Computed properties of Al3SeS (P2/m)

This crystal was built from In3Se2 (R-3m) by replacing 50% of the Se by S in an ordered pattern, then replacing In by Al.

r2SCAN: meta-GGA DFT, gave the structure
PBEsol: plane-wave DFT, relaxed for itself

Computing times, on virtual CPUs of a shared AMD EPYC server
Method | k-points | One run
r2SCAN | 8×5×4 | 44 s on 1 CPU
PBEsol | 8×5×4 | 28 s on 1 CPU
r2SCAN+SOC | 8×5×4 | 50 s on 2 CPUs
One run is the wall time to compute the 10-atom cell from scratch, at fixed geometry with those k-points, plus any analysis of its bands, orbitals and charges, which differs between methods.

The cell's proportions changed by 34% as it relaxed. A machine-learned potential finds that this structure, once disturbed, distorts and gains at least 115 meV per atom. The formation energy's elemental references include the S8 molecule. The density of states is a broadened average over interpolated bands, and can be 20% or more from the value at the Fermi level itself.

The crystal is monoclinic (P2/m). Its primitive cell in fractional coordinates:
a, b, c = 3.462, 6.132, 9.637 Å; α, β, γ = 89.45°, 90°, 90°
Se 0.5 0.0054 0.751
Se 0.5 0.9946 0.249
S 0 0.5063 0.7435
S 0 0.4937 0.2565
Al 0 0 0
Al 0.5 0.5 0
Al 0 0.8061 0.392
Al 0.5 0.3307 0.3887
Al 0 0.1939 0.608
Al 0.5 0.6693 0.6113

Property | r2SCAN | PBEsol
Formation energy (eV/atom) | −0.381 | −0.379
Volume per atom (Å³) | 20.46 | 19.25
Bulk modulus (GPa) | n/a | 43
Density of states at E_F (states/eV per atom) | 0.18 | 0.18
Shear modulus (GPa) | n/a | 30
Debye temperature from elasticity (K) | n/a | 372
Highest phonon at Γ (cm⁻¹) | 399 | 388

It has no band gap in r2SCAN. The machine-learned potential SevenNet-0 has no result, as it relaxes the crystal to another structure.

At 0 K, r2SCAN finds it unstable, with imaginary vibration at the zone centre (down to 125i cm⁻¹).